Relaxed structures from a DFT study of interstitial Pd in SiC (F-43m)

They can include metastable forms and reference structures, such as a clean host or a free molecule. Learned potentials proposed many of the starting structures, and made any amorphous part.

A periodic cell (C36PdSi36, charge +1, atomic moments summing to 0.6 μB), relaxed in r2SCAN:
73
Lattice="0 -4.3567 8.7134 8.7134 0 4.3567 -4.3567 8.7134 0" pbc="T T T"
C 1.074 1.107 1.116
C -1.102 3.262 1.119
Si 2.164 0.012 2.195
Si 0.001 2.184 2.191
Si -2.185 4.357 2.196
Si 0.005 6.551 2.19
C -1.085 1.032 3.221
C 1.131 3.264 3.227
C 1.08 -1.093 3.265
C 3.266 1.085 3.269
C 3.233 5.434 3.297
C -1.095 5.462 3.265
C 1.085 7.632 3.28
Si 2.189 2.175 4.342
Si 0.084 4.405 4.277
Si -0.009 -0.017 4.353
Si 4.348 0.002 4.364
Si 8.624 0.06 4.442
Si 6.503 2.19 4.388
Si 4.335 4.354 4.37
Si 2.165 6.548 4.373
Si -2.178 6.555 4.355
C -0.759 3.077 5.11
C 3.273 -1.102 5.448
C 1.141 1.025 5.421
C -3.326 5.521 5.443
C 5.422 1.088 5.464
C 3.246 3.266 5.45
C 5.413 5.426 5.482
C 1.088 5.457 5.456
C 3.226 7.615 5.474
Si 4.354 -2.172 6.533
Si 2.195 -0.032 6.545
Si 6.499 -0.03 6.532
Si 0.178 2.126 6.54
Si 4.324 2.177 6.534
Pd -2.085 2.565 6.469
Si 2.18 4.367 6.539
Si -0.059 -2.127 6.559
Si 4.331 6.536 6.555
Si -2.413 4.674 6.762
C 1.08 -1.091 7.644
C 5.424 -1.099 7.63
C 3.248 1.086 7.629
C 1.105 3.282 7.639
C 5.415 3.277 7.615
C 3.256 5.444 7.64
C -1.066 1.009 7.68
C -1.087 5.51 7.675
C -3.442 3.307 7.791
Si 6.516 2.129 8.549
Si 6.511 -2.185 8.714
Si 4.329 -0.02 8.701
Si 2.173 2.18 8.727
Si -0.016 4.355 8.719
Si 4.342 4.358 8.731
Si 2.162 -2.142 8.767
Si 0.007 -0.017 8.758
Si -2.198 2.17 8.852
C 5.426 -3.267 9.805
C 3.27 -1.079 9.814
C 7.594 -1.084 9.795
C 5.38 1.026 9.782
C 1.089 1.096 9.819
C -1.091 3.284 9.828
C 3.237 3.289 9.812
Si 4.342 -2.183 10.897
Si 6.503 -0.07 10.906
Si 2.188 0.001 10.885
Si 4.223 2.178 10.913
Si 2.152 4.379 10.908
C 7.583 -3.236 12.003
C 5.411 -1.1 12.005

A periodic cell (C36PdSi36, charge +2), relaxed in HSE06:
73
Lattice="0 -4.3567 8.7134 8.7134 0 4.3567 -4.3567 8.7134 0" pbc="T T T"
C 1.042 1.084 1.11
C -1.106 3.283 1.083
Si 2.151 0.009 2.182
Si -0.014 2.213 2.176
Si -2.201 4.365 2.164
Si 2.108 4.403 2.215
Si -0.036 6.548 2.187
C 1.037 -1.076 3.242
C -1.074 1.141 3.282
C 3.24 1.094 3.272
C 1.065 3.264 3.262
C -1.123 5.449 3.261
C 3.243 5.458 3.267
C 1.064 7.63 3.267
Si 4.342 0.013 4.338
Si -2.183 2.203 4.347
Si 6.525 2.204 4.348
Si -0.036 4.324 4.31
Si -2.256 6.537 4.299
Si 2.156 6.55 4.335
Si -0.004 0.02 4.359
Si 2.159 2.189 4.36
Si 4.334 4.375 4.357
C 3.188 -1.067 5.372
C 1.077 1.104 5.447
C 5.424 1.108 5.431
C -1.108 3.28 5.441
C 3.245 3.281 5.434
C -3.298 5.449 5.435
C 1.077 5.414 5.385
C 5.428 5.454 5.433
C 3.271 7.619 5.398
Si -0.236 6.345 6.217
Si 6.648 0.118 6.424
Si 2.15 0.014 6.538
Si -0.026 2.184 6.527
Si 4.344 2.21 6.519
Si -2.24 4.329 6.502
Si 2.157 4.353 6.531
Si 4.341 6.535 6.51
Si 0.008 -2.172 6.565
C 1.065 -1.06 7.636
C 6.024 -1.057 7.613
C -1.112 1.11 7.623
C 3.202 1.171 7.607
C -3.279 3.283 7.631
C 1.048 3.29 7.611
C 5.447 3.259 7.613
C -1.194 5.389 7.629
C 3.311 5.384 7.598
Pd 4.443 -1.766 8.294
Si 2.03 -2.171 8.736
Si -0.034 0.031 8.716
Si -2.198 2.185 8.714
Si 2.114 2.236 8.72
Si -0.026 4.306 8.731
Si 4.367 4.318 8.706
Si 6.771 -2.258 8.795
Si 4.145 0.32 8.902
C 5.461 -3.281 9.831
C 1.054 1.116 9.804
C 5.452 1.154 9.84
C -1.124 3.272 9.816
C 3.25 3.271 9.808
C 3.189 -1.062 9.882
C 7.671 -1.061 9.862
Si 6.524 0.012 10.906
Si 4.329 2.217 10.93
Si 2.176 4.352 10.915
Si 4.35 -2.172 10.965
C 7.614 -3.256 11.987
C 5.433 -1.065 11.987
Si 8.705 -4.349 13.052

A periodic cell (C36PdSi36, charge +1, net moment 1 μB), relaxed in HSE06:
73
Lattice="0 -4.3567 8.7134 8.7134 0 4.3567 -4.3567 8.7134 0" pbc="T T T"
Si -0.047 0.076 0.079
C 1.093 1.129 1.129
C -1.097 3.251 1.089
Si 2.182 0.015 2.188
Si -0.002 2.183 2.186
Si -2.179 4.345 2.171
Si 2.134 4.298 2.162
Si 0.032 6.527 2.195
C 1.091 -1.094 3.246
C -1.078 1.057 3.23
C -1.087 5.441 3.247
C 3.272 1.087 3.266
C 1.076 3.248 3.263
C 3.2 5.394 3.263
C 1.101 7.62 3.273
Si 0.003 -0.014 4.335
Si 4.354 -0.007 4.348
Si 2.182 2.172 4.341
Si 0.023 4.372 4.327
Si 4.36 4.353 4.338
Si -2.177 6.537 4.324
Si 6.521 2.167 4.361
Si 2.174 6.539 4.354
C 3.268 -1.108 5.423
C 1.097 1.064 5.413
C 5.437 1.075 5.441
C -1.027 3.293 5.391
C 3.265 3.266 5.424
C 1.1 5.445 5.428
C -3.277 5.455 5.417
C 3.259 7.613 5.444
C 5.431 5.432 5.458
Si 0 -2.195 6.528
Si 2.167 -0.03 6.503
Si 6.523 -0.018 6.52
Si 0.07 2.165 6.505
Si 4.336 2.163 6.508
Si 2.186 4.357 6.513
Si -2.129 4.521 6.522
Si 0.025 6.536 6.501
Si 4.347 6.533 6.535
Pd -2.556 2.241 6.618
C 1.093 -1.119 7.611
C 5.449 -1.118 7.591
C -1.015 1.035 7.644
C 3.236 1.067 7.583
C 1.084 3.273 7.596
C 5.425 3.259 7.593
C 3.269 5.43 7.613
C -1.032 5.495 7.635
C -3.083 3.592 7.941
Si 4.297 -0.083 8.627
Si 6.535 2.157 8.579
Si 2.174 -2.189 8.716
Si 6.534 -2.199 8.691
Si 0.016 -0.043 8.718
Si 2.129 2.154 8.656
Si 4.357 4.341 8.7
Si 0.017 4.361 8.708
Si -2.125 2.178 8.887
C 5.407 0.925 9.633
C 3.194 3.269 9.745
C 5.451 -3.267 9.796
C 3.251 -1.113 9.793
C 7.643 -1.126 9.77
C 1.089 1.069 9.794
C -1.026 3.292 9.856
Si 4.049 1.955 10.66
Si 4.346 -2.194 10.878
Si 6.543 -0.136 10.87
Si 2.161 4.358 10.893
C 7.608 -3.266 11.975
C 5.431 -1.115 11.979

A periodic cell (C36PdSi36), relaxed in HSE06:
73
Lattice="0 -4.3567 8.7134 8.7134 0 4.3567 -4.3567 8.7134 0" pbc="T T T"
C 1.096 1.094 1.1
C -1.075 3.239 1.108
Si 2.184 0.004 2.176
Si 0.022 2.169 2.183
Si -2.161 4.35 2.171
Si 0.034 6.537 2.165
C 1.095 -1.093 3.249
C -1.07 1.054 3.235
C 1.118 3.259 3.243
C -1.069 5.461 3.229
C 3.279 1.076 3.259
C 3.254 5.423 3.28
C 1.109 7.624 3.261
Si 0.003 -0.015 4.343
Si 4.367 -0.01 4.347
Si 2.196 2.171 4.332
Si 0.059 4.394 4.298
Si -2.164 6.536 4.323
Si 8.678 0.039 4.395
Si 6.534 2.172 4.371
Si 4.362 4.351 4.351
Si 2.192 6.543 4.359
C -0.973 3.359 5.316
C 3.281 -1.111 5.425
C 1.124 1.053 5.408
C 5.445 1.075 5.447
C 3.268 3.258 5.429
C -3.274 5.465 5.409
C 1.118 5.454 5.426
C 5.435 5.424 5.464
C 3.259 7.622 5.454
Si 0.005 -2.189 6.533
Si 2.187 -0.035 6.515
Si 6.527 -0.023 6.529
Pd -2.156 2.18 6.533
Si 0.146 2.164 6.516
Si 4.343 2.164 6.516
Si 2.197 4.361 6.515
Si -2.167 4.483 6.517
Si 0.021 6.521 6.508
Si 4.351 6.535 6.534
C 1.116 -1.129 7.619
C 5.444 -1.118 7.601
C 3.251 1.068 7.591
C 1.126 3.275 7.623
C 5.43 3.271 7.587
C 3.274 5.437 7.612
C -1.056 5.455 7.625
C -0.974 0.964 7.719
C -3.372 3.364 7.717
Si 6.54 2.168 8.571
Si 2.189 -2.204 8.715
Si 6.534 -2.197 8.69
Si 4.322 -0.053 8.663
Si 2.19 2.161 8.7
Si 0.014 4.349 8.698
Si 4.362 4.351 8.7
Si 0.057 -0.057 8.75
Si -2.169 2.173 8.839
C 5.346 0.98 9.696
C 5.449 -3.271 9.791
C 3.266 -1.119 9.788
C 7.641 -1.127 9.773
C 1.127 1.075 9.81
C -1.057 3.284 9.816
C 3.25 3.282 9.778
Si 4.353 -2.197 10.878
Si 6.538 -0.142 10.885
Si 2.203 -0.023 10.881
Si 4.235 2.177 10.887
Si 2.179 4.37 10.887
C 7.609 -3.25 11.982
C 5.426 -1.125 11.995

A periodic cell (C36PdSi36, charge +4), relaxed in HSE06:
73
Lattice="0 -4.3567 8.7134 8.7134 0 4.3567 -4.3567 8.7134 0" pbc="T T T"
C 1.082 1.072 1.087
C -1.105 3.255 1.076
Si 2.206 -0.016 2.124
Si -2.179 4.389 2.118
Si 0.021 2.197 2.153
Si 0.005 6.524 2.166
C 1.178 -1.2 3.164
C 1.088 3.262 3.239
C -1.084 5.411 3.248
C -1.092 1.068 3.254
C 3.234 1.055 3.268
C 3.256 5.438 3.253
C 1.076 7.617 3.256
Si 0.165 -0.187 4.164
Si 4.344 -0.023 4.349
Si 2.165 2.193 4.305
Si 0.031 4.352 4.31
Si 2.157 6.534 4.34
Si 8.693 0.005 4.358
Si 6.528 2.122 4.393
Si 4.292 4.352 4.371
Si -2.14 6.479 4.351
C 3.248 -1.104 5.433
Pd -1.099 1.079 5.436
C 1.077 1.077 5.44
C -1.096 3.257 5.437
C 3.208 3.258 5.439
C -3.276 5.439 5.431
C 1.072 5.437 5.433
C 5.436 5.437 5.388
C 3.254 7.623 5.44
C 5.424 1.064 5.46
Si 6.486 -0.05 6.52
Si 4.296 2.16 6.484
Si 2.192 4.4 6.524
Si -0.024 6.515 6.517
Si 4.343 6.503 6.474
Si 0.017 -2.199 6.564
Si 2.18 -0.048 6.556
Si -2.218 4.362 6.56
Si 0.171 2.342 6.705
C 5.337 3.356 7.514
C 1.089 -1.111 7.625
C 5.418 -1.109 7.611
C -1.088 1.086 7.611
C 3.253 1.085 7.617
C -3.284 3.276 7.625
C -1.094 5.429 7.617
C 3.26 5.481 7.613
C 1.178 3.357 7.709
Si 6.343 2.349 8.53
Si 2.177 -2.198 8.713
Si 6.484 -2.186 8.681
Si 0.027 -0.039 8.716
Si 4.33 -0.043 8.675
Si -2.213 2.21 8.7
Si -0.003 4.389 8.742
Si 4.306 4.399 8.713
Si 2.213 2.166 8.752
C 5.443 -3.257 9.819
C 3.268 -1.1 9.799
C 7.612 -1.096 9.797
C 1.083 1.082 9.783
C 5.429 1.08 9.796
C -1.072 3.247 9.768
C 3.28 3.269 9.807
Si 4.304 -2.225 10.888
Si 2.179 0.001 10.869
Si 4.338 2.208 10.922
Si 2.168 4.35 10.897
Si 6.343 -0.185 11.058
C 7.609 -3.269 11.975
C 5.341 -1.194 12.074

A periodic cell (C36PdSi36, charge +3, net moment 1 μB), relaxed in HSE06:
73
Lattice="0 -4.3567 8.7134 8.7134 0 4.3567 -4.3567 8.7134 0" pbc="T T T"
C 1.089 1.072 1.072
C -1.106 3.256 1.076
Si 2.204 -0.009 2.127
Si 0.013 2.184 2.133
Si -2.182 4.383 2.123
Si 0.006 6.524 2.171
C 1.17 -1.192 3.166
C -1.1 1.071 3.179
C 1.082 3.251 3.235
C 3.233 1.061 3.263
C -1.085 5.411 3.25
C 3.258 5.435 3.255
C 1.077 7.618 3.257
Si 0.148 -0.157 4.151
Si 4.338 -0.021 4.343
Si 2.161 2.187 4.314
Si 0.024 4.338 4.314
Si -2.146 6.484 4.349
Si 2.159 6.527 4.337
Si 6.526 2.127 4.389
Si 4.296 4.353 4.376
Si 4.342 8.711 4.35
C 3.249 -1.105 5.432
Pd -1.1 1.08 5.436
C 1.095 1.079 5.441
C 5.414 1.065 5.446
C -1.097 3.249 5.435
C 3.208 3.261 5.439
C -3.276 5.439 5.434
C 1.072 5.432 5.431
C 5.428 5.437 5.405
C 3.254 7.612 5.425
Si 2.178 -0.039 6.548
Si 6.494 -0.043 6.495
Si 4.295 2.161 6.485
Si 2.186 4.396 6.528
Si -0.02 6.516 6.515
Si 4.338 6.505 6.48
Si 0.015 -2.187 6.558
Si -2.211 4.35 6.552
Si 0.154 2.313 6.724
C 5.338 3.35 7.519
C 1.086 -1.101 7.628
C 5.422 -1.101 7.603
C 3.253 1.083 7.618
C -3.276 3.263 7.626
C -1.092 5.427 7.612
C 3.255 5.481 7.618
C -1.089 1.085 7.688
C 1.173 3.351 7.711
Si 6.36 2.314 8.507
Si 2.178 -2.196 8.704
Si 6.489 -2.172 8.687
Si 0.02 -0.028 8.736
Si 4.333 -0.036 8.681
Si -2.202 2.202 8.725
Si -0.002 4.39 8.743
Si 4.309 4.394 8.712
Si 2.214 2.166 8.754
C 5.444 -3.252 9.818
C 3.266 -1.103 9.794
C 7.615 -1.088 9.797
C 1.093 1.082 9.798
C 5.413 1.078 9.796
C -1.071 3.258 9.783
C 3.28 3.271 9.811
Si 4.308 -2.218 10.889
Si 2.18 -0.007 10.875
Si 4.343 2.197 10.916
Si 2.17 4.354 10.896
Si 6.362 -0.152 11.079
C 7.612 -3.267 11.974
C 5.343 -1.186 12.069

A periodic cell (C36PdSi36, charge +2), relaxed in DD-RSH-CAM:
73
Lattice="0 -4.3567 8.7134 8.7134 0 4.3567 -4.3567 8.7134 0" pbc="T T T"
C 1.042 1.084 1.11
C -1.106 3.283 1.083
Si 2.151 0.009 2.182
Si -0.014 2.213 2.176
Si -2.201 4.365 2.164
Si 2.109 4.403 2.215
Si -0.036 6.548 2.186
C 1.037 -1.076 3.242
C -1.074 1.141 3.283
C 3.241 1.094 3.272
C 1.065 3.263 3.262
C -1.122 5.448 3.261
C 3.243 5.458 3.268
C 1.064 7.629 3.267
Si 4.342 0.012 4.339
Si -2.183 2.204 4.347
Si 6.525 2.204 4.347
Si -0.036 4.323 4.309
Si -2.255 6.537 4.299
Si 2.156 6.55 4.334
Si -0.004 0.02 4.36
Si 2.159 2.188 4.36
Si 4.333 4.374 4.357
C 3.188 -1.068 5.373
C 1.076 1.103 5.448
C 5.424 1.108 5.431
C -1.108 3.28 5.441
C 3.245 3.28 5.434
C -3.298 5.448 5.435
C 1.079 5.412 5.385
C 5.428 5.454 5.433
C 3.271 7.619 5.397
Si -0.236 6.342 6.216
Si 6.649 0.12 6.422
Si 2.15 0.013 6.539
Si -0.026 2.184 6.528
Si 4.344 2.21 6.52
Si -2.239 4.33 6.502
Si 2.157 4.352 6.531
Si 4.341 6.535 6.511
Si 0.008 -2.173 6.565
C 1.065 -1.06 7.637
C 6.031 -1.056 7.612
C -1.112 1.11 7.623
C 3.201 1.17 7.607
C -3.279 3.283 7.631
C 1.047 3.29 7.611
C 5.447 3.259 7.613
C -1.194 5.388 7.629
C 3.309 5.385 7.598
Pd 4.441 -1.755 8.283
Si 2.032 -2.172 8.736
Si -0.033 0.031 8.716
Si -2.198 2.185 8.715
Si 2.114 2.236 8.72
Si -0.026 4.308 8.73
Si 4.366 4.319 8.706
Si 6.767 -2.26 8.797
Si 4.145 0.32 8.905
C 5.459 -3.281 9.832
C 1.054 1.116 9.805
C 5.454 1.155 9.841
C -1.124 3.272 9.815
C 3.249 3.272 9.808
C 3.189 -1.062 9.883
C 7.669 -1.061 9.862
Si 6.524 0.012 10.906
Si 4.328 2.218 10.93
Si 2.175 4.352 10.916
Si 4.35 -2.172 10.963
C 7.614 -3.256 11.987
C 5.433 -1.065 11.987
Si 8.705 -4.348 13.052

A periodic cell (C36PdSi36, charge +1, net moment 1 μB), relaxed in DD-RSH-CAM:
73
Lattice="0 -4.3567 8.7134 8.7134 0 4.3567 -4.3567 8.7134 0" pbc="T T T"
Si -0.048 0.077 0.08
C 1.093 1.13 1.129
C -1.097 3.251 1.088
Si 2.182 0.015 2.188
Si -0.002 2.183 2.186
Si -2.179 4.345 2.17
Si 2.134 4.297 2.162
Si 0.032 6.527 2.195
C 1.091 -1.094 3.246
C -1.078 1.057 3.23
C -1.087 5.44 3.247
C 3.272 1.087 3.266
C 1.075 3.248 3.263
C 3.2 5.394 3.263
C 1.101 7.62 3.273
Si 0.004 -0.014 4.335
Si 4.354 -0.006 4.348
Si 2.182 2.172 4.341
Si 0.024 4.372 4.327
Si 4.36 4.353 4.338
Si -2.176 6.537 4.325
Si 6.521 2.167 4.361
Si 2.174 6.539 4.354
C 3.268 -1.108 5.423
C 1.097 1.065 5.413
C 5.437 1.075 5.441
C -1.027 3.292 5.392
C 3.265 3.266 5.424
C 1.1 5.445 5.428
C -3.276 5.454 5.417
C 3.259 7.613 5.443
C 5.431 5.432 5.458
Si 0.001 -2.195 6.528
Si 2.167 -0.03 6.503
Si 6.523 -0.018 6.52
Si 0.067 2.165 6.505
Si 4.336 2.163 6.508
Si 2.186 4.357 6.513
Si -2.127 4.519 6.522
Si 0.025 6.537 6.501
Si 4.348 6.532 6.535
Pd -2.569 2.243 6.621
C 1.093 -1.119 7.611
C 5.45 -1.118 7.591
C -1.015 1.035 7.643
C 3.237 1.067 7.583
C 1.083 3.273 7.596
C 5.426 3.258 7.593
C 3.269 5.43 7.612
C -1.032 5.495 7.636
C -3.079 3.596 7.945
Si 4.297 -0.083 8.627
Si 6.536 2.156 8.581
Si 2.174 -2.189 8.716
Si 6.535 -2.199 8.691
Si 0.016 -0.043 8.717
Si 2.128 2.154 8.655
Si 4.358 4.341 8.699
Si 0.018 4.361 8.708
Si -2.124 2.178 8.886
C 5.408 0.924 9.632
C 3.194 3.269 9.745
C 5.451 -3.267 9.796
C 3.251 -1.113 9.793
C 7.644 -1.127 9.769
C 1.088 1.069 9.794
C -1.026 3.292 9.857
Si 4.047 1.953 10.658
Si 4.347 -2.194 10.878
Si 6.544 -0.134 10.869
Si 2.161 4.358 10.894
C 7.608 -3.267 11.975
C 5.431 -1.115 11.979

A periodic cell (C36PdSi36), relaxed in DD-RSH-CAM:
73
Lattice="0 -4.3567 8.7134 8.7134 0 4.3567 -4.3567 8.7134 0" pbc="T T T"
C 1.096 1.094 1.1
C -1.075 3.24 1.108
Si 2.184 0.004 2.176
Si 0.022 2.169 2.184
Si -2.161 4.35 2.171
Si 0.033 6.537 2.165
C 1.095 -1.093 3.249
C -1.07 1.054 3.235
C 1.117 3.259 3.243
C -1.069 5.46 3.229
C 3.279 1.076 3.259
C 3.254 5.423 3.28
C 1.109 7.624 3.261
Si 0.003 -0.015 4.343
Si 4.367 -0.01 4.347
Si 2.196 2.171 4.332
Si 0.059 4.394 4.297
Si -2.164 6.536 4.323
Si 8.678 0.04 4.396
Si 6.534 2.172 4.371
Si 4.362 4.351 4.351
Si 2.192 6.543 4.359
C -0.972 3.359 5.316
C 3.281 -1.111 5.425
C 1.123 1.053 5.408
C 5.445 1.075 5.447
C 3.268 3.258 5.429
C -3.274 5.465 5.409
C 1.118 5.455 5.426
C 5.435 5.424 5.464
C 3.259 7.622 5.453
Si 0.005 -2.189 6.533
Si 2.187 -0.035 6.515
Si 6.527 -0.023 6.529
Pd -2.156 2.18 6.533
Si 0.145 2.164 6.516
Si 4.344 2.164 6.516
Si 2.197 4.361 6.515
Si -2.167 4.481 6.517
Si 0.021 6.521 6.508
Si 4.351 6.535 6.534
C 1.116 -1.129 7.619
C 5.443 -1.117 7.601
C 3.251 1.068 7.591
C 1.125 3.275 7.623
C 5.43 3.271 7.588
C 3.274 5.437 7.612
C -1.056 5.455 7.625
C -0.973 0.964 7.72
C -3.372 3.364 7.718
Si 6.54 2.168 8.573
Si 2.189 -2.204 8.715
Si 6.534 -2.197 8.69
Si 4.322 -0.054 8.662
Si 2.19 2.161 8.7
Si 0.014 4.35 8.698
Si 4.362 4.351 8.7
Si 0.057 -0.057 8.751
Si -2.169 2.172 8.837
C 5.345 0.98 9.696
C 5.449 -3.271 9.791
C 3.266 -1.119 9.788
C 7.641 -1.127 9.773
C 1.127 1.075 9.81
C -1.057 3.284 9.815
C 3.25 3.282 9.778
Si 4.353 -2.196 10.878
Si 6.538 -0.14 10.885
Si 2.203 -0.023 10.881
Si 4.236 2.177 10.887
Si 2.179 4.37 10.887
C 7.609 -3.251 11.982
C 5.426 -1.124 11.995

A periodic cell (C36PdSi36, charge +4), relaxed in DD-RSH-CAM:
73
Lattice="0 -4.3567 8.7134 8.7134 0 4.3567 -4.3567 8.7134 0" pbc="T T T"
C 1.082 1.072 1.087
C -1.105 3.255 1.076
Si 2.206 -0.016 2.125
Si -2.179 4.389 2.119
Si 0.021 2.197 2.153
Si 0.005 6.524 2.166
C 1.179 -1.201 3.164
C 1.089 3.262 3.238
C -1.084 5.411 3.248
C -1.092 1.068 3.252
C 3.234 1.055 3.268
C 3.255 5.438 3.253
C 1.076 7.617 3.256
Si 0.164 -0.186 4.165
Si 4.344 -0.023 4.349
Si 2.165 2.193 4.305
Si 0.031 4.352 4.309
Si 2.157 6.534 4.34
Si 8.693 0.005 4.358
Si 6.528 2.122 4.393
Si 4.293 4.352 4.371
Si -2.14 6.479 4.351
C 3.248 -1.104 5.433
Pd -1.099 1.079 5.436
C 1.079 1.077 5.44
C -1.096 3.259 5.437
C 3.208 3.258 5.44
C -3.276 5.439 5.431
C 1.072 5.437 5.434
C 5.436 5.437 5.389
C 3.254 7.622 5.44
C 5.424 1.064 5.46
Si 6.486 -0.05 6.52
Si 4.296 2.16 6.485
Si 2.191 4.4 6.524
Si -0.024 6.515 6.518
Si 4.343 6.504 6.475
Si 0.017 -2.199 6.564
Si 2.18 -0.049 6.556
Si -2.218 4.362 6.56
Si 0.17 2.341 6.704
C 5.337 3.356 7.514
C 1.089 -1.111 7.625
C 5.417 -1.109 7.611
C -1.088 1.087 7.614
C 3.252 1.085 7.617
C -3.285 3.276 7.625
C -1.094 5.429 7.617
C 3.26 5.48 7.613
C 1.178 3.357 7.709
Si 6.344 2.348 8.531
Si 2.177 -2.198 8.713
Si 6.483 -2.186 8.681
Si 0.027 -0.039 8.716
Si 4.33 -0.044 8.675
Si -2.213 2.211 8.7
Si -0.003 4.389 8.741
Si 4.306 4.398 8.713
Si 2.213 2.167 8.752
C 5.442 -3.258 9.819
C 3.268 -1.1 9.799
C 7.612 -1.098 9.797
C 1.084 1.082 9.783
C 5.427 1.08 9.796
C -1.072 3.247 9.768
C 3.28 3.27 9.807
Si 4.304 -2.224 10.888
Si 2.179 0.001 10.868
Si 4.338 2.208 10.922
Si 2.168 4.351 10.897
Si 6.343 -0.184 11.057
C 7.608 -3.269 11.975
C 5.341 -1.194 12.074

A periodic cell (C36PdSi36, charge +3, net moment 1 μB), relaxed in DD-RSH-CAM:
73
Lattice="0 -4.3567 8.7134 8.7134 0 4.3567 -4.3567 8.7134 0" pbc="T T T"
C 1.089 1.072 1.071
C -1.106 3.255 1.076
Si 2.204 -0.009 2.128
Si 0.013 2.184 2.133
Si -2.182 4.383 2.124
Si 0.006 6.525 2.171
C 1.17 -1.192 3.166
C -1.1 1.071 3.176
C 1.082 3.251 3.234
C 3.233 1.061 3.264
C -1.085 5.411 3.25
C 3.258 5.435 3.255
C 1.077 7.618 3.257
Si 0.147 -0.156 4.152
Si 4.338 -0.02 4.343
Si 2.161 2.188 4.314
Si 0.024 4.338 4.314
Si -2.147 6.484 4.349
Si 2.159 6.527 4.336
Si 6.526 2.127 4.389
Si 4.297 4.353 4.376
Si 4.342 8.711 4.35
C 3.249 -1.105 5.432
Pd -1.1 1.08 5.436
C 1.096 1.079 5.441
C 5.414 1.065 5.446
C -1.097 3.25 5.435
C 3.208 3.261 5.44
C -3.276 5.439 5.434
C 1.072 5.432 5.431
C 5.428 5.437 5.405
C 3.254 7.611 5.425
Si 2.178 -0.039 6.548
Si 6.494 -0.043 6.495
Si 4.295 2.161 6.485
Si 2.186 4.395 6.528
Si -0.02 6.516 6.515
Si 4.338 6.505 6.481
Si 0.015 -2.187 6.559
Si -2.211 4.35 6.553
Si 0.153 2.312 6.723
C 5.338 3.349 7.519
C 1.086 -1.1 7.629
C 5.423 -1.102 7.603
C 3.253 1.083 7.618
C -3.276 3.263 7.627
C -1.091 5.428 7.612
C 3.255 5.48 7.618
C -1.089 1.086 7.69
C 1.173 3.351 7.711
Si 6.361 2.312 8.507
Si 2.178 -2.196 8.704
Si 6.488 -2.172 8.687
Si 0.02 -0.028 8.736
Si 4.334 -0.037 8.68
Si -2.202 2.203 8.725
Si -0.002 4.39 8.743
Si 4.31 4.394 8.712
Si 2.213 2.166 8.754
C 5.444 -3.253 9.818
C 3.266 -1.103 9.794
C 7.615 -1.089 9.797
C 1.093 1.082 9.799
C 5.412 1.077 9.796
C -1.071 3.258 9.783
C 3.28 3.271 9.811
Si 4.308 -2.218 10.889
Si 2.181 -0.007 10.875
Si 4.343 2.197 10.916
Si 2.17 4.354 10.896
Si 6.363 -0.151 11.079
C 7.612 -3.268 11.974
C 5.343 -1.186 12.069

A periodic cell (C36PdSi36, charge +1, atomic moments summing to 0.6 μB), relaxed in r2SCAN:
73
Lattice="0 -4.3567 8.7134 8.7134 0 4.3567 -4.3567 8.7134 0" pbc="T T T"
C 1.055 1.06 1.108
C -1.09 3.26 1.079
Si 2.161 -0.015 2.184
Si 0.006 2.189 2.177
Si -2.191 4.339 2.163
Si 2.145 4.373 2.204
Si -0.015 6.516 2.192
C 1.051 -1.098 3.249
C -1.046 1.13 3.264
C 3.245 1.067 3.279
C 1.083 3.248 3.258
C -1.113 5.42 3.261
C 3.252 5.443 3.275
C 1.077 7.604 3.272
Si 4.354 -0.011 4.343
Si -2.169 2.171 4.34
Si 6.538 2.173 4.349
Si -0.024 4.297 4.309
Si -2.242 6.51 4.305
Si 2.167 6.53 4.347
Si 0.007 0.013 4.357
Si 2.166 2.169 4.359
Si 4.344 4.354 4.357
Si 4.35 8.691 4.35
C 3.205 -1.096 5.375
C 5.438 1.086 5.423
C -1.101 3.241 5.426
C 3.255 3.261 5.441
C -3.303 5.419 5.42
C 1.081 5.384 5.377
C 5.433 5.433 5.44
C 3.257 7.611 5.426
C 1.093 1.079 5.451
Si -0.232 6.305 6.226
Si 2.174 -0.013 6.54
Si 6.613 0.075 6.482
Si -0.013 2.16 6.521
Si 4.355 2.175 6.517
Si -2.26 4.268 6.478
Si 2.16 4.343 6.533
Si 4.341 6.525 6.512
Si 0.011 -2.2 6.551
C 1.074 -1.088 7.626
C -1.095 1.093 7.628
C 3.255 1.102 7.609
C -3.298 3.235 7.626
C 1.081 3.239 7.612
C 5.442 3.245 7.613
C -1.264 5.274 7.592
C 3.275 5.419 7.603
C 5.784 -0.768 7.807
Pd 4.431 -2.103 8.331
Si 2.051 -2.194 8.731
Si -0.015 0.007 8.714
Si -2.199 2.161 8.711
Si 2.164 2.17 8.716
Si -0.022 4.223 8.726
Si 4.344 4.319 8.696
Si 6.708 -2.184 8.757
Si 4.359 0.168 8.758
C 1.071 1.089 9.804
C -1.121 3.229 9.829
C 3.258 3.246 9.803
C 5.474 -3.319 9.879
C 3.223 -1.057 9.884
C 7.681 -1.073 9.857
C 5.471 1.139 9.854
Si 6.543 0.003 10.906
Si 4.333 2.173 10.913
Si 2.189 4.324 10.915
Si 4.347 -2.185 10.976
C 7.63 -3.283 11.987
C 5.453 -1.084 11.989
